Relaxed structures: NiCuAl3

The outermost plane of Al on both faces of a (11-20) film of NiCuAl3 was replaced by Mg, Co or In. The film has 30 atoms in its cell. They relaxed, at the in-plane lattice that an earlier step gave it.

A (11-20) film of NiCuAl3, about 8 Å thick, relaxed in PBEsol:
30
Lattice="10.239 -0.0003 0 -0.7477 4.7343 0 0 0 19.9178" pbc="T T F"
Al 8.415 0.522 6.445
Al 5.503 3.266 6.456
Al 1.253 4.282 6.516
Cu 3.79 1.412 6.761
Ni -0.309 2.409 6.818
Al 5.951 0.894 7.755
Al 7.903 2.901 7.82
Cu 3.431 3.804 7.849
Ni 0.034 0.009 7.908
Al 1.679 1.88 7.88
Al 8.301 0.552 9.257
Cu 3.817 1.336 9.328
Ni -0.354 2.393 9.328
Al 5.518 3.243 9.263
Al 1.269 4.236 9.28
Ni 0.02 0.026 10.59
Al 1.642 1.869 10.638
Cu 3.443 3.703 10.589
Al 5.892 0.876 10.655
Al 7.927 2.919 10.661
Ni -0.34 2.377 12.009
Al 1.305 4.247 12.038
Al 8.277 0.534 12.098
Cu 3.804 1.437 12.069
Al 5.577 3.261 12.163
Ni 0.065 0.041 13.1
Cu 3.416 3.779 13.156
Al 1.627 1.915 13.402
Al 5.877 0.899 13.462
Al 8.041 2.889 13.473

A (11-20) film of NiCuAl3, about 8 Å thick, relaxed in r2SCAN:
30
Lattice="10.239 -0.0003 0 -0.7477 4.7343 0 0 0 19.9178" pbc="T T F"
Al 8.393 0.499 6.468
Al 5.517 3.286 6.472
Al 1.256 4.282 6.537
Cu 3.79 1.434 6.745
Ni -0.308 2.388 6.801
Al 5.946 0.912 7.765
Al 7.909 2.882 7.824
Cu 3.434 3.819 7.844
Al 1.676 1.879 7.887
Ni -0.717 4.729 7.903
Al 8.298 0.538 9.261
Cu 3.819 1.347 9.326
Ni -0.354 2.384 9.326
Al 5.524 3.26 9.265
Al 1.269 4.235 9.282
Ni 0.02 0.017 10.592
Al 1.643 1.867 10.636
Cu 3.445 3.715 10.592
Al 5.898 0.892 10.653
Al 7.924 2.906 10.657
Ni -0.343 2.361 12.015
Al 1.302 4.246 12.031
Al 8.283 0.515 12.094
Cu 3.807 1.452 12.074
Al 5.573 3.279 12.153
Ni 0.066 0.021 13.117
Cu 3.416 3.801 13.172
Al 5.89 0.919 13.446
Al 1.63 1.914 13.381
Al 8.019 2.866 13.45

A (11-20) film of NiCuAl3, about 8 Å thick, with Mg for the outermost Al, relaxed in PBEsol:
30
Lattice="10.239 -0.0003 0 -0.7477 4.7343 0 0 0 20.0284" pbc="T T F"
Mg 8.577 0.492 6.099
Mg 5.415 3.277 6.092
Mg 1.234 4.323 6.253
Cu 3.807 1.446 6.974
Ni -0.31 2.459 7.014
Al 5.986 0.865 7.805
Al 7.871 2.924 7.917
Cu 3.417 3.804 7.938
Ni 0.027 0.043 7.984
Al 1.68 1.868 8.006
Al 5.514 3.203 9.247
Al 1.253 4.209 9.25
Al 8.277 0.559 9.26
Ni -0.362 2.383 9.443
Cu 3.812 1.283 9.46
Ni 0.012 0.016 10.586
Cu 3.438 3.65 10.568
Al 5.888 0.836 10.782
Al 1.627 1.841 10.779
Al 7.904 2.926 10.768
Ni -0.347 2.41 12.044
Al 1.306 4.235 12.022
Al 8.245 0.556 12.111
Cu 3.791 1.437 12.091
Al 5.612 3.233 12.223
Ni 0.064 0.092 13.015
Cu 3.433 3.813 13.054
Mg 1.608 1.956 13.776
Mg 5.789 0.91 13.936
Mg 8.203 2.859 13.929

A (11-20) film of NiCuAl3, about 8 Å thick, with Mg for the outermost Al, relaxed in r2SCAN:
30
Lattice="10.239 -0.0003 0 -0.7477 4.7343 0 0 0 20.0284" pbc="T T F"
Mg 8.557 0.485 6.124
Mg 5.417 3.285 6.119
Mg 1.238 4.314 6.266
Cu 3.802 1.442 6.961
Ni -0.309 2.449 7.007
Al 5.979 0.881 7.819
Al 7.875 2.912 7.925
Cu 3.42 3.801 7.939
Ni 0.028 0.034 7.98
Al 1.677 1.865 8.01
Al 8.278 0.55 9.262
Al 5.525 3.225 9.253
Al 1.256 4.21 9.252
Ni -0.36 2.378 9.442
Cu 3.816 1.308 9.453
Ni 0.014 0.01 10.587
Cu 3.442 3.675 10.575
Al 5.899 0.857 10.776
Al 1.63 1.843 10.776
Al 7.904 2.917 10.767
Ni -0.346 2.401 12.048
Al 1.303 4.232 12.018
Al 8.249 0.544 12.104
Cu 3.794 1.434 12.089
Al 5.605 3.248 12.209
Ni 0.064 0.082 13.021
Cu 3.428 3.809 13.067
Mg 1.612 1.947 13.763
Mg 5.791 0.918 13.91
Mg 8.183 2.853 13.905

A (11-20) film of NiCuAl3, about 8 Å thick, with Co for the outermost Al, spin-polarized, relaxed in PBEsol:
30
Lattice="10.239 -0.0003 0 -0.7477 4.7343 0 0 0 20.0284" pbc="T T F"
Cu 3.819 1.428 6.89
Co 8.189 0.618 7.02
Ni -0.325 2.402 7.017
Co 1.331 4.241 7.021
Co 5.623 3.213 7.058
Al 5.981 0.838 7.641
Al 7.824 2.999 7.685
Al 1.704 1.844 7.86
Ni 0.019 0.031 7.998
Cu 3.457 3.757 7.993
Al 8.279 0.63 9.313
Al 5.547 3.172 9.327
Al 1.284 4.221 9.334
Cu 3.827 1.302 9.398
Ni -0.361 2.442 9.403
Ni 0.013 0.074 10.626
Cu 3.453 3.67 10.631
Al 5.921 0.805 10.701
Al 1.658 1.854 10.694
Al 7.905 2.997 10.716
Cu 3.83 1.39 12.035
Ni -0.355 2.398 12.031
Al 1.331 4.211 12.169
Al 8.198 0.632 12.343
Al 5.608 3.205 12.387
Ni 0.049 0.035 13.011
Co 5.997 0.846 12.97
Co 1.705 1.874 13.007
Co 7.815 2.985 13.009
Cu 3.446 3.795 13.139

A (11-20) film of NiCuAl3, about 8 Å thick, with Co for the outermost Al, spin-polarized, relaxed in r2SCAN (doubtful):
30
Lattice="10.239 -0.0003 0 -0.7477 4.7343 0 0 0 20.0284" pbc="T T F"
Co 8.243 0.54 6.88
Cu 3.831 1.674 6.92
Co 1.337 4.305 6.86
Ni -0.251 2.435 6.951
Co 5.78 3.417 7.032
Al 5.941 0.945 7.697
Al 7.924 2.856 7.847
Cu 3.447 3.879 7.95
Al 1.694 1.808 7.951
Ni 9.484 4.727 7.993
Al 8.218 0.466 9.313
Al 5.474 3.161 9.333
Al 1.214 4.135 9.295
Cu 3.76 1.227 9.44
Ni 9.833 2.299 9.406
Cu 3.386 3.594 10.589
Ni 9.459 4.666 10.622
Al 5.848 0.793 10.695
Al 1.588 1.767 10.734
Al 7.844 2.833 10.715
Ni 9.858 2.36 12.035
Cu 3.821 1.512 12.079
Al 1.32 4.176 12.078
Al 8.298 0.489 12.181
Al 5.567 3.312 12.331
Co 6.154 1.049 12.996
Ni 0.123 0.068 13.078
Co 7.869 2.907 13.149
Cu 3.457 4.041 13.108
Co 1.711 1.938 13.168

A (11-20) film of NiCuAl3, about 8 Å thick, with In for the outermost Al, relaxed in PBEsol:
30
Lattice="10.239 -0.0003 0 -0.7477 4.7343 0 0 0 20.0284" pbc="T T F"
In 8.579 0.461 6.038
In 5.439 3.268 6.102
In 1.255 4.314 6.08
Cu 3.775 1.371 6.83
Ni -0.332 2.474 6.851
Al 5.935 0.905 7.876
Al 1.65 1.881 7.919
Al 7.896 2.884 7.924
Ni 0.021 0.019 8.041
Cu 3.436 3.773 8.013
Al 8.306 0.547 9.296
Cu 3.802 1.364 9.346
Ni -0.347 2.389 9.347
Al 5.524 3.255 9.31
Al 1.262 4.233 9.288
Ni 0.027 0.022 10.681
Al 5.898 0.888 10.719
Al 1.636 1.865 10.74
Al 7.932 2.914 10.732
Cu 3.429 3.731 10.682
Cu 3.81 1.406 12.016
Ni -0.353 2.387 11.988
Al 8.27 0.517 12.104
Al 1.276 4.248 12.109
Al 5.561 3.272 12.152
Ni 0.042 0.107 13.177
Cu 3.402 3.738 13.198
In 5.812 0.901 13.926
In 1.629 1.947 13.949
In 8.205 2.828 13.991

A (11-20) film of NiCuAl3, about 8 Å thick, with In for the outermost Al, relaxed in r2SCAN:
30
Lattice="10.239 -0.0003 0 -0.7477 4.7343 0 0 0 20.0284" pbc="T T F"
In 8.567 0.452 6.023
In 5.44 3.28 6.086
In 1.251 4.313 6.067
Cu 3.776 1.381 6.816
Ni -0.327 2.456 6.85
Al 5.931 0.92 7.89
Al 1.653 1.877 7.936
Al 7.9 2.873 7.933
Ni 0.016 0.012 8.033
Cu 3.44 3.78 8.007
Al 8.302 0.537 9.297
Cu 3.805 1.377 9.346
Al 5.533 3.271 9.311
Al 1.26 4.23 9.285
Ni -0.348 2.381 9.351
Ni 0.026 0.014 10.677
Al 5.907 0.904 10.718
Al 1.634 1.863 10.744
Al 7.928 2.904 10.732
Cu 3.431 3.744 10.683
Cu 3.814 1.413 12.021
Ni -0.358 2.379 11.996
Al 8.274 0.506 12.095
Al 5.557 3.287 12.138
Al 1.279 4.244 12.093
Ni 0.047 0.089 13.179
Cu 3.402 3.748 13.212
In 5.814 0.913 13.943
In 1.625 1.946 13.962
In 8.193 2.819 14.005
